Relaxed structures: CoSi

The amount of Zn in CoSi was varied, by putting it in place of one Co atom in cells of 64, 32 and 16 atoms. In each cell the atoms and the lattice relaxed.

CoSi (Pm-3m), spin-polarized, relaxed in LDA (GPAW):
{"group": "Pm-3m", "cell": {"a": 2.735}, "sites": [["Co", "1a", 0, 0, 0], ["Si", "1b", 0.5, 0.5, 0.5]]}

CoSi (Pm-3m), spin-polarized, relaxed in revTPSS (VASP):
{"group": "Pm-3m", "cell": {"a": 2.754}, "sites": [["Co", "1a", 0, 0, 0], ["Si", "1b", 0.5, 0.5, 0.5]]}

CoSi (Pm-3m), spin-polarized, relaxed in HISS (our DFT code):
{"group": "Pm-3m", "cell": {"a": 2.742}, "sites": [["Co", "1a", 0, 0, 0], ["Si", "1b", 0.5, 0.5, 0.5]]}

Zn substituting for Co in CoSi (Pm-3m), 3.12% Zn, spin-polarized, relaxed in r2SCAN (our DFT code):
{"group": "Im-3m", "cell": {"a": 11.081}, "sites": [["Co", "6b", 0, 0, 0.5], ["Co", "8c", 0.25, 0.25, 0.25], ["Co", "12d", 0, 0.25, 0.5], ["Co", "12e", 0, 0, 0.2497], ["Co", "24h", 0, 0.2505, 0.2505], ["Si", "16f", 0.1287, 0.1287, 0.1287], ["Si", "48k", 0.1245, 0.1245, 0.3753], ["Zn", "2a", 0, 0, 0]]}

Zn substituting for Co in CoSi (Pm-3m), 3.12% Zn, spin-polarized, relaxed in PBEsol (our DFT code):
{"group": "Im-3m", "cell": {"a": 11.037}, "sites": [["Co", "6b", 0, 0, 0.5], ["Co", "8c", 0.25, 0.25, 0.25], ["Co", "12d", 0, 0.25, 0.5], ["Co", "12e", 0, 0, 0.2468], ["Co", "24h", 0, 0.2509, 0.2509], ["Si", "16f", 0.1295, 0.1295, 0.1295], ["Si", "48k", 0.1246, 0.1246, 0.3751], ["Zn", "2a", 0, 0, 0]]}

Zn substituting for Co in CoSi (Pm-3m), 6.25% Zn, spin-polarized, relaxed in r2SCAN (our DFT code):
{"group": "Fm-3m", "cell": {"a": 11.108}, "sites": [["Co", "4b", 0, 0, 0.5], ["Co", "8c", 0.25, 0.25, 0.25], ["Co", "24d", 0, 0.25, 0.25], ["Co", "24e", 0, 0, 0.2496], ["Si", "32f", 0.124, 0.124, 0.376], ["Si", "32f", 0.1288, 0.1288, 0.1288], ["Zn", "4a", 0, 0, 0]]}

Zn substituting for Co in CoSi (Pm-3m), 6.25% Zn, spin-polarized, relaxed in PBEsol (our DFT code):
{"group": "Fm-3m", "cell": {"a": 11.068}, "sites": [["Co", "4b", 0, 0, 0.5], ["Co", "8c", 0.25, 0.25, 0.25], ["Co", "24d", 0, 0.25, 0.25], ["Co", "24e", 0, 0, 0.2477], ["Si", "32f", 0.1243, 0.1243, 0.3757], ["Si", "32f", 0.1295, 0.1295, 0.1295], ["Zn", "4a", 0, 0, 0]]}

Zn substituting for Co in CoSi (Pm-3m), 12.5% Zn, spin-polarized, relaxed in r2SCAN (our DFT code):
{"group": "Pm-3m", "cell": {"a": 5.577}, "sites": [["Co", "1b", 0.5, 0.5, 0.5], ["Co", "3c", 0, 0.5, 0.5], ["Co", "3d", 0, 0, 0.5], ["Si", "8g", 0.2563, 0.2563, 0.2563], ["Zn", "1a", 0, 0, 0]]}

Zn substituting for Co in CoSi (Pm-3m), 12.5% Zn, spin-polarized, relaxed in PBEsol (our DFT code):
{"group": "Pm-3m", "cell": {"a": 5.567}, "sites": [["Co", "1b", 0.5, 0.5, 0.5], ["Co", "3c", 0, 0.5, 0.5], ["Co", "3d", 0, 0, 0.5], ["Si", "8g", 0.2574, 0.2574, 0.2574], ["Zn", "1a", 0, 0, 0]]}

Zn substituting for Co in CoSi (Pm-3m), 12.5% Zn, spin-polarized, relaxed in revTPSS (VASP) (doubtful):
{"group": "Pm-3m", "cell": {"a": 5.555}, "sites": [["Co", "1b", 0.5, 0.5, 0.5], ["Co", "3c", 0, 0.5, 0.5], ["Co", "3d", 0, 0, 0.5], ["Si", "8g", 0.257, 0.257, 0.257], ["Zn", "1a", 0, 0, 0]]}

Zn substituting for Co in CoSi (Pm-3m), 12.5% Zn, spin-polarized, relaxed in HISS (our DFT code) (doubtful):
{"group": "Pm-3m", "cell": {"a": 5.563}, "sites": [["Co", "1b", 0.5, 0.5, 0.5], ["Co", "3c", 0, 0.5, 0.5], ["Co", "3d", 0, 0, 0.5], ["Si", "8g", 0.255, 0.255, 0.255], ["Zn", "1a", 0, 0, 0]]}

Zn substituting for Co in CoSi (Pm-3m), 12.5% Zn, spin-polarized, relaxed in HSE06 (our DFT code) (doubtful):
{"group": "Pm-3m", "cell": {"a": 5.601}, "sites": [["Co", "1b", 0.5, 0.5, 0.5], ["Co", "3c", 0, 0.5, 0.5], ["Co", "3d", 0, 0, 0.5], ["Si", "8g", 0.2551, 0.2551, 0.2551], ["Zn", "1a", 0, 0, 0]]}
